Trigonal Ta6Ni7 from first principles

The starting structure is a calculated one from the Alexandria database (agm003213047).

Structure relaxed by r2SCAN in our DFT code. Also run on that structure: the hybrid HSE06 (our DFT code). Relaxed separately: PBEsol (our DFT code).

Computing times, on virtual CPUs of a shared AMD EPYC server
Method | k-points | One run
r2SCAN (our DFT code) | 8×8×8 | 2.1 min on 1 CPU
r2SCAN (VASP) | 8×8×8 | not given
PBEsol (our DFT code) | 8×8×8 | 87 s on 1 CPU
r2SCAN+rVV10 (our DFT code) | 8×8×8 | 88 s on 1 CPU
HSE06 (our DFT code) | 8×8×8 | 91 s on 16 CPUs
HISS (our DFT code) | 8×8×8 | 73 s on 16 CPUs
One run is the wall time to compute the 13-atom cell from scratch, at fixed geometry with those k-points, plus any analysis of its bands, orbitals and charges, which differs between methods.

The properties listed below are for a state with no moment on Ni. HSE06 tends to make a metal's bands too wide and its moments too large, so a GGA is often nearer to measurement. The density of states is a broadened average over interpolated bands, and can be 20% or more from the value at the Fermi level itself.

Formation energy (eV/atom): r2SCAN gives −0.252, PBEsol gives −0.290
Volume per atom (Å³): r2SCAN gives 13.60, PBEsol gives 13.43
Bulk modulus (GPa): PBEsol gives 238
Density of states within 0.4 eV of E_F (states/eV per atom): r2SCAN gives 0.97, HSE06 gives 0.75, PBEsol gives 1.00
Shear modulus (GPa): PBEsol gives 109

It has no band gap in r2SCAN, and the states at the Fermi level are mainly Ta d and Ni d. It has none in HSE06 or HISS either. The force field EAM disagrees on the shear modulus, giving 52 GPa. The machine-learned potential MACE-MPA-0 disagrees on the shear modulus, giving 80 GPa.

At 0 K, PBEsol finds no imaginary vibration at the zone centre.

The crystal is trigonal (R-3m). Its primitive cell in fractional coordinates:
a, b, c = 4.828, 4.828, 9.193 Å; α, β, γ = 90°, 105.22°, 120°
Ni 0 0 0
Ni 0.6822 0.0903 0.7725
Ni 0.3178 0.9097 0.2275
Ni 0.6822 0.5919 0.7725
Ni 0.3178 0.4081 0.2275
Ni 0.1806 0.0903 0.7725
Ni 0.8194 0.9097 0.2275
Ta 0.3377 0.1688 0.5065
Ta 0.6623 0.8312 0.4935
Ta 0.6868 0.3434 0.0301
Ta 0.3132 0.6566 0.9699
Ta 0.9006 0.4503 0.3508
Ta 0.0994 0.5497 0.6492